Relaxed structures: TiS2

The amount of Se in TiS2 was varied, by putting it in place of one S atom in cells of 48 and 12 atoms. In each cell the atoms and the lattice relaxed.

TiS2 (Fd-3m), relaxed in SOGGA (VASP):
{"group": "Fd-3m", "origin": 2, "cell": {"a": 9.549}, "sites": [["S", "32e", 0.0011, 0.0011, 0.7489], ["Ti", "16c", 0, 0, 0]]}

TiS2 (Fd-3m), relaxed in r2SCAN+D3(BJ) (our DFT code):
{"group": "Fd-3m", "origin": 2, "cell": {"a": 9.723}, "sites": [["S", "32e", 0.0014, 0.0014, 0.2486], ["Ti", "16c", 0, 0, 0]]}

TiS2 (Fd-3m), relaxed in HSE06 (our DFT code):
{"group": "Fd-3m", "origin": 2, "cell": {"a": 9.847}, "sites": [["S", "32e", 0.004, 0.004, 0.246], ["Ti", "16c", 0, 0, 0]]}

TiS2 (Fd-3m), relaxed in HISS+SOC (our DFT code):
{"group": "Fd-3m", "origin": 2, "cell": {"a": 9.82}, "sites": [["S", "32e", 0.0041, 0.0041, 0.2459], ["Ti", "16c", 0, 0, 0]]}

Se substituting for S in TiS2 (Fd-3m), 3.12% Se, relaxed in r2SCAN (our DFT code):
48
Lattice="-0.0144 9.8258 -0.0189 -9.8258 0.0144 0.0189 -4.9246 -4.9246 9.8334" pbc="T T T"
S -6.116 1.205 1.21
Ti -3.688 1.232 1.232
S -8.626 3.723 1.196
Ti -1.233 3.687 1.178
S -1.211 6.119 1.177
Ti -8.601 6.159 1.22
Ti -6.154 8.606 1.218
S -3.73 8.63 1.191
S -1.263 1.263 1.26
S -3.657 3.657 1.26
S -6.183 6.175 1.252
S -8.585 8.577 1.252
S -8.586 6.174 3.643
S -6.171 -1.251 3.673
S -11.029 -1.215 3.731
Ti -8.596 -1.226 3.7
Ti -11.062 1.193 3.701
S -8.631 1.193 3.722
S -3.66 1.26 3.656
S -6.15 3.717 3.712
Ti -3.742 3.684 3.682
S -3.742 6.114 3.703
Ti -6.16 6.15 3.681
Se -11.012 3.748 3.751
S -8.632 -1.21 6.128
S -11.04 1.188 6.131
Ti -6.163 3.686 6.142
S -3.746 3.706 6.112
S -6.144 6.114 6.109
Ti -3.717 6.14 6.137
S -3.664 -1.268 6.164
Ti -11.06 -1.229 6.161
Ti -8.606 1.217 6.156
S -6.188 1.256 6.164
S -8.594 3.644 6.178
S -11.116 6.166 6.178
S -13.497 -3.652 8.592
Ti -11.067 -3.687 8.617
S -8.639 -3.719 8.639
S -11.09 -1.259 8.588
Ti -13.518 -1.22 8.612
S -6.124 -1.204 8.605
S -13.553 1.207 8.626
S -8.587 1.249 8.573
Ti -6.154 1.228 8.594
S -11.052 3.708 8.629
Ti -8.622 3.679 8.598
S -6.193 3.656 8.569

Se substituting for S in TiS2 (Fd-3m), 3.12% Se, relaxed in PBEsol (our DFT code):
48
Lattice="-0.0105 9.6294 -0.0091 -9.6294 0.0105 0.0091 -4.8186 -4.8186 9.6276" pbc="T T T"
S -6.021 1.209 1.209
Ti -3.614 1.206 1.203
S -1.207 1.208 1.204
S -8.428 3.624 1.198
S -3.612 3.613 1.204
Ti -1.209 3.611 1.155
Ti -8.423 6.037 1.189
S -6.022 6.026 1.198
S -1.206 6.021 1.189
S -8.434 8.438 1.198
Ti -6.026 8.434 1.195
S -3.621 8.428 1.2
S -10.834 -1.219 3.619
Ti -8.422 -1.201 3.613
S -6.018 -1.198 3.614
Ti -10.838 1.166 3.614
S -8.43 1.199 3.617
S -3.612 1.208 3.608
S -6.05 3.615 3.61
Ti -3.664 3.611 3.604
S -8.435 6.025 3.594
Ti -6.031 6.027 3.604
S -3.632 6.02 3.608
Se -10.758 3.701 3.698
Ti -10.836 -1.203 6.027
S -8.43 -1.212 6.02
S -3.614 -1.206 6.013
S -10.837 1.197 6.022
Ti -8.426 1.193 6.029
S -6.026 1.206 6.013
S -8.44 3.6 6.022
Ti -6.033 3.613 6.018
S -3.634 3.612 6.013
S -10.86 6.02 6.022
S -6.042 6.019 6.011
Ti -3.638 6.024 6.02
S -13.248 -3.601 8.437
Ti -10.84 -3.609 8.434
S -8.433 -3.613 8.427
Ti -13.242 -1.193 8.429
S -10.836 -1.201 8.431
S -6.023 -1.203 8.4
S -13.246 1.214 8.414
S -8.432 1.201 8.428
Ti -6.023 1.207 8.419
S -10.847 3.613 8.421
Ti -8.439 3.609 8.424
S -6.031 3.613 8.422

Se substituting for S in TiS2 (Fd-3m), 3.12% Se, relaxed in SOGGA (VASP):
48
Lattice="-0.0004 9.5649 -0.0025 -9.5649 0.0004 0.0025 -4.7848 -4.7848 9.5312" pbc="T T T"
Ti -1.195 3.587 1.148
S -5.992 1.203 1.21
Ti -3.587 1.196 1.191
S -1.191 1.189 1.177
S -8.361 3.578 1.198
S -3.594 3.592 1.177
Ti -8.359 5.989 1.179
S -5.969 5.97 1.172
S -1.205 5.987 1.196
S -8.378 8.379 1.172
Ti -5.975 8.372 1.188
S -3.58 8.356 1.208
S -10.767 -1.226 3.563
Ti -8.365 -1.197 3.576
S -5.966 -1.183 3.594
Ti -10.762 1.151 3.574
S -8.363 1.195 3.559
S -3.594 1.188 3.587
S -6.009 3.58 3.56
Ti -3.632 3.585 3.572
S -8.378 5.97 3.572
Ti -5.98 5.983 3.573
S -3.588 5.985 3.557
Se -10.67 3.678 3.675
S -3.596 -1.191 5.937
S -5.973 1.186 5.937
S -8.382 3.577 5.949
S -10.771 5.966 5.949
Ti -10.759 -1.198 5.963
S -8.362 -1.221 5.973
S -10.773 1.191 5.973
Ti -8.362 1.183 5.968
Ti -5.981 3.589 5.96
S -3.592 3.575 5.971
S -6.004 5.986 5.971
Ti -3.6 5.986 5.965
Ti -10.765 -3.59 8.346
S -8.366 -3.583 8.322
Ti -13.149 -1.191 8.339
S -5.985 -1.203 8.305
S -13.141 1.207 8.307
Ti -5.974 1.198 8.337
S -10.772 3.576 8.325
Ti -8.373 3.582 8.343
S -13.167 -3.595 8.359
S -10.748 -1.187 8.362
S -8.378 1.181 8.357
S -5.97 3.6 8.359

Se substituting for S in TiS2 (Fd-3m), 3.12% Se, relaxed in r2SCAN+D3(BJ) (our DFT code):
48
Lattice="0.0023 9.7379 -0.0222 -9.7379 -0.0023 0.0222 -4.8924 -4.8924 9.7426" pbc="T T T"
S -6.075 1.197 1.216
Ti -3.655 1.213 1.22
S -1.238 1.23 1.229
S -3.638 3.63 1.229
Ti -1.219 3.649 1.165
S -8.537 3.666 1.201
Ti -8.511 6.093 1.212
S -6.1 6.099 1.224
S -1.199 6.069 1.179
S -8.504 8.503 1.224
Ti -6.083 8.52 1.204
S -3.668 8.531 1.194
S -3.643 1.225 3.634
Ti -3.705 3.64 3.644
S -8.508 6.096 3.625
Ti -6.093 6.084 3.645
S -10.946 -1.238 3.686
Ti -8.522 -1.227 3.668
S -6.107 -1.239 3.652
Ti -10.966 1.161 3.666
S -8.545 1.181 3.676
Se -10.9 3.703 3.731
S -6.104 3.659 3.664
S -3.685 6.06 3.654
Ti -10.966 -1.235 6.106
S -8.549 -1.229 6.086
S -3.65 -1.248 6.094
S -10.953 1.17 6.088
Ti -8.526 1.191 6.102
S -6.116 1.218 6.094
S -8.523 3.609 6.107
Ti -6.101 3.639 6.084
S -3.695 3.653 6.065
S -10.994 6.08 6.107
S -6.094 6.056 6.063
Ti -3.674 6.08 6.08
S -13.398 -3.654 8.533
Ti -10.979 -3.674 8.541
S -8.561 -3.693 8.544
S -10.987 -1.256 8.526
Ti -13.404 -1.233 8.537
S -6.089 -1.221 8.511
S -13.421 1.183 8.533
S -8.52 1.207 8.511
Ti -6.098 1.201 8.514
S -10.961 3.643 8.536
Ti -8.54 3.627 8.519
S -6.121 3.618 8.503

Se substituting for S in TiS2 (Fd-3m), 3.12% Se, relaxed in LDA (CP2K):
48
Lattice="-0.0078 9.5112 -0.0032 -9.5112 0.0078 0.0032 -4.7549 -4.7549 9.4791" pbc="T T T"
Ti -1.192 3.568 1.14
S -5.961 1.202 1.205
Ti -3.568 1.192 1.185
S -1.185 1.183 1.171
S -8.318 3.566 1.189
S -3.577 3.574 1.171
S -5.94 5.942 1.166
Ti -8.315 5.963 1.17
S -1.202 5.953 1.186
S -8.336 8.339 1.166
Ti -5.948 8.331 1.181
S -3.566 8.31 1.201
S -10.706 -1.209 3.543
S -8.318 1.193 3.54
S -5.977 3.564 3.54
S -8.331 5.947 3.549
S -3.575 5.953 3.537
Ti -8.317 -1.183 3.557
S -5.932 -1.172 3.574
Ti -10.703 1.152 3.555
S -3.574 1.185 3.567
Ti -3.616 3.568 3.552
Ti -5.95 5.954 3.554
Se -10.616 3.663 3.653
Ti -10.698 -1.183 5.931
S -8.315 -1.21 5.941
S -3.576 -1.181 5.905
S -10.713 1.192 5.94
Ti -8.315 1.18 5.936
S -5.941 1.183 5.905
S -8.336 3.561 5.92
Ti -5.95 3.573 5.927
S -3.576 3.558 5.937
S -10.717 5.942 5.92
S -5.977 5.956 5.937
Ti -3.587 5.956 5.933
S -13.09 -3.563 8.313
Ti -10.703 -3.561 8.302
S -8.319 -3.559 8.277
Ti -13.075 -1.174 8.294
S -10.689 -1.174 8.316
S -5.951 -1.192 8.261
S -13.07 1.209 8.26
S -8.33 1.181 8.31
Ti -5.942 1.195 8.29
S -10.713 3.566 8.28
Ti -8.329 3.568 8.299
S -5.941 3.582 8.312

Se substituting for S in TiS2 (Fd-3m), 12.5% Se, relaxed in r2SCAN (our DFT code):
{"group": "R3m", "cell": {"a": 7.008, "c": 16.99}, "sites": [["S", "3a", 0, 0, 0.3763], ["S", "9b", 0.0124, 0.5062, 0.3748], ["S", "9b", 0.1707, 0.3414, 0.2049], ["Se", "3a", 0, 0, 0.8805], ["Ti", "3a", 0, 0, 0.6295], ["Ti", "9b", 0.0079, 0.504, 0.1248]]}

Se substituting for S in TiS2 (Fd-3m), 12.5% Se, relaxed in PBEsol (our DFT code):
{"group": "R3m", "cell": {"a": 6.866, "c": 16.633}, "sites": [["S", "3a", 0, 0, 0.3736], ["S", "9b", 0.0049, 0.5024, 0.3744], ["S", "9b", 0.1675, 0.3349, 0.2066], ["Se", "3a", 0, 0, 0.884], ["Ti", "3a", 0, 0, 0.6272], ["Ti", "9b", 0.0065, 0.5033, 0.124]]}

Se substituting for S in TiS2 (Fd-3m), 12.5% Se, relaxed in SOGGA (VASP):
{"group": "R3m", "cell": {"a": 6.815, "c": 16.519}, "sites": [["S", "3a", 0, 0, 0.3725], ["S", "9b", 0.001, 0.5005, 0.8738], ["S", "9b", 0.0019, 0.5009, 0.3742], ["Se", "3a", 0, 0, 0.8851], ["Ti", "3a", 0, 0, 0.6266], ["Ti", "9b", 0.0061, 0.503, 0.1239]]}

Se substituting for S in TiS2 (Fd-3m), 12.5% Se, relaxed in LDA (GPAW):
{"group": "R3m", "cell": {"a": 6.776, "c": 16.425}, "sites": [["S", "3a", 0, 0, 0.3723], ["S", "9b", 0.0012, 0.5006, 0.3742], ["S", "9b", 0.0017, 0.5009, 0.874], ["Se", "3a", 0, 0, 0.8851], ["Ti", "3a", 0, 0, 0.6265], ["Ti", "9b", 0.0059, 0.503, 0.1239]]}

Se substituting for S in TiS2 (Fd-3m), 12.5% Se, relaxed in r2SCAN+D3(BJ) (our DFT code):
{"group": "R3m", "cell": {"a": 6.939, "c": 16.837}, "sites": [["S", "3a", 0, 0, 0.625], ["S", "9b", 0.0049, 0.5024, 0.1275], ["S", "9b", 0.171, 0.342, 0.9586], ["Se", "3a", 0, 0, 0.1182], ["Ti", "3a", 0, 0, 0.3718], ["Ti", "9b", 0.1701, 0.3402, 0.2089]]}

Se substituting for S in TiS2 (Fd-3m), 12.5% Se, relaxed in HSE06 (our DFT code):
{"group": "R3m", "cell": {"a": 7.016, "c": 16.948}, "sites": [["S", "3a", 0, 0, 0.623], ["S", "9b", 0.0084, 0.5042, 0.1296], ["S", "9b", 0.1739, 0.3478, 0.959], ["Se", "3a", 0, 0, 0.1202], ["Ti", "3a", 0, 0, 0.368], ["Ti", "9b", 0.1714, 0.3427, 0.2076]]}

Se substituting for S in TiS2 (Fd-3m), 12.5% Se, relaxed in HISS+SOC (our DFT code):
{"group": "R3m", "cell": {"a": 7.019, "c": 16.899}, "sites": [["S", "3a", 0, 0, 0.3772], ["S", "9b", 0.0155, 0.5077, 0.3753], ["S", "9b", 0.1727, 0.3455, 0.205], ["Se", "3a", 0, 0, 0.8792], ["Ti", "3a", 0, 0, 0.6283], ["Ti", "9b", 0.0065, 0.5033, 0.1248]]}
